Relaxed structures: PbFI

A uniaxial stress strained a sheet of PbFI in its plane, at right angles to a shortest lattice vector. Positive strain is tensile. The atoms and the rest of the lattice relaxed, so that the only stress is the imposed one.

A sheet of PbFI, relaxed in PBEsol (GPAW):
6
Lattice="0 4.1354 0 -4.1354 0 0 0 0 19.0463" pbc="T T F"
I 0 2.068 6.456
Pb -2.068 0 8.057
F 0 0 9.523
F -2.068 2.068 9.523
Pb 0 2.068 10.989
I -2.068 0 12.59

A sheet of PbFI, relaxed in N12-SX (VASP):
6
Lattice="0 4.2045 0 -4.2045 0 0 0 0 19.0463" pbc="T T F"
I 0 2.102 6.411
Pb -2.102 0 8.039
F 0 0 9.523
F -2.102 2.102 9.523
Pb 0 2.102 11.008
I -2.102 0 12.635

A sheet of PbFI, relaxed in LDA (SIESTA):
6
Lattice="0 4.1001 0 -4.1001 0 0 0 0 19.0463" pbc="T T F"
I 0 2.05 6.477
Pb -2.05 0 8.074
F 0 0 9.523
F -2.05 2.05 9.523
Pb 0 2.05 10.973
I -2.05 0 12.569

A sheet of PbFI, -1% uniaxial strain in its plane, at right angles to a shortest lattice vector, relaxed in PBEsol (GPAW):
6
Lattice="0 4.1456 0 -4.0941 0 0 0 0 19.0463" pbc="T T F"
I 0 2.073 6.438
Pb -2.047 0 8.05
F 0 0 9.528
F -2.047 2.073 9.518
Pb 0 2.073 10.997
I -2.047 0 12.608

A sheet of PbFI, -1% uniaxial strain in its plane, at right angles to a shortest lattice vector, relaxed in N12-SX (VASP):
6
Lattice="0 4.2131 0 -4.1646 0 0 0 0 19.0463" pbc="T T F"
I 0 2.107 6.394
Pb -2.082 0 8.032
F 0 0 9.526
F -2.082 2.107 9.521
Pb 0 2.107 11.015
I -2.082 0 12.652

A sheet of PbFI, -1% uniaxial strain in its plane, at right angles to a shortest lattice vector, relaxed in LDA (SIESTA):
6
Lattice="0 4.1073 0 -4.0594 0 0 0 0 19.0463" pbc="T T F"
I 0 2.054 6.456
Pb -2.03 0 8.065
F 0 0 9.531
F -2.03 2.054 9.515
Pb 0 2.054 10.981
I -2.03 0 12.59

A sheet of PbFI, +1% uniaxial strain in its plane, at right angles to a shortest lattice vector, relaxed in PBEsol (GPAW):
6
Lattice="0 4.1256 0 -4.1768 0 0 0 0 19.0463" pbc="T T F"
I 0 2.063 6.475
Pb -2.088 0 8.064
F 0 0 9.519
F -2.088 2.063 9.527
Pb 0 2.063 10.982
I -2.088 0 12.571

A sheet of PbFI, +1% uniaxial strain in its plane, at right angles to a shortest lattice vector, relaxed in N12-SX (VASP):
6
Lattice="0 4.1952 0 -4.2487 0 0 0 0 19.0463" pbc="T T F"
I 0 2.098 6.431
Pb -2.124 0 8.046
F 0 0 9.521
F -2.124 2.098 9.525
Pb 0 2.098 11
I -2.124 0 12.616

A sheet of PbFI, +1% uniaxial strain in its plane, at right angles to a shortest lattice vector, relaxed in LDA (SIESTA):
6
Lattice="0 4.0927 0 -4.1414 0 0 0 0 19.0463" pbc="T T F"
I 0 2.046 6.499
Pb -2.071 0 8.082
F 0 0 9.516
F -2.071 2.046 9.531
Pb 0 2.046 10.964
I -2.071 0 12.547

A sheet of PbFI, +2% uniaxial strain in its plane, at right angles to a shortest lattice vector, relaxed in PBEsol (GPAW):
6
Lattice="0 4.1162 0 -4.2181 0 0 0 0 19.0463" pbc="T T F"
I 0 2.058 6.494
Pb -2.109 0 8.071
F 0 0 9.516
F -2.109 2.058 9.531
Pb 0 2.058 10.975
I -2.109 0 12.553

A sheet of PbFI, +2% uniaxial strain in its plane, at right angles to a shortest lattice vector, relaxed in r2SCAN (VASP):
6
Lattice="0 4.181 0 -4.281 0 0 0 0 19.0463" pbc="T T F"
I 0 2.091 6.491
Pb -2.14 0 8.082
F 0 0 9.517
F -2.14 2.091 9.529
Pb 0 2.091 10.964
I -2.14 0 12.555

A sheet of PbFI, +2% uniaxial strain in its plane, at right angles to a shortest lattice vector, relaxed in N12-SX (VASP):
6
Lattice="0 4.187 0 -4.2908 0 0 0 0 19.0463" pbc="T T F"
I 0 2.093 6.449
Pb -2.145 0 8.053
F 0 0 9.52
F -2.145 2.093 9.526
Pb 0 2.093 10.993
I -2.145 0 12.597

A sheet of PbFI, +2% uniaxial strain in its plane, at right angles to a shortest lattice vector, relaxed in HSE06 (VASP):
6
Lattice="0 4.174 0 -4.2751 0 0 0 0 19.0463" pbc="T T F"
I 0 2.087 6.465
Pb -2.138 0 8.064
F 0 0 9.521
F -2.138 2.087 9.526
Pb 0 2.087 10.982
I -2.138 0 12.581

A sheet of PbFI, +2% uniaxial strain in its plane, at right angles to a shortest lattice vector, relaxed in LDA (SIESTA):
6
Lattice="0 4.0849 0 -4.1824 0 0 0 0 19.0463" pbc="T T F"
I 0 2.042 6.521
Pb -2.091 0 8.09
F 0 0 9.509
F -2.091 2.042 9.537
Pb 0 2.042 10.956
I -2.091 0 12.525

A sheet of PbFI, +2% uniaxial strain in its plane, at right angles to a shortest lattice vector, other dimensions held, relaxed in PBEsol (GPAW):
6
Lattice="0 4.1354 0 -4.2181 0 0 0 0 19.0463" pbc="T T F"
I 0 2.068 6.505
Pb -2.109 0 8.076
F 0 0 9.517
F -2.109 2.068 9.529
Pb 0 2.068 10.971
I -2.109 0 12.541

A sheet of PbFI, +2% uniaxial strain in its plane, at right angles to a shortest lattice vector, other dimensions held, relaxed in N12-SX (VASP):
6
Lattice="0 4.2066 0 -4.2908 0 0 0 0 19.0463" pbc="T T F"
I 0 2.103 6.46
Pb -2.145 0 8.058
F 0 0 9.521
F -2.145 2.103 9.525
Pb 0 2.103 10.988
I -2.145 0 12.586

A sheet of PbFI, +2% uniaxial strain in its plane, at right angles to a shortest lattice vector, other dimensions held, relaxed in LDA (SIESTA):
6
Lattice="0 4.1004 0 -4.1824 0 0 0 0 19.0463" pbc="T T F"
I 0 2.05 6.531
Pb -2.091 0 8.094
F 0 0 9.512
F -2.091 2.05 9.535
Pb 0 2.05 10.952
I -2.091 0 12.515
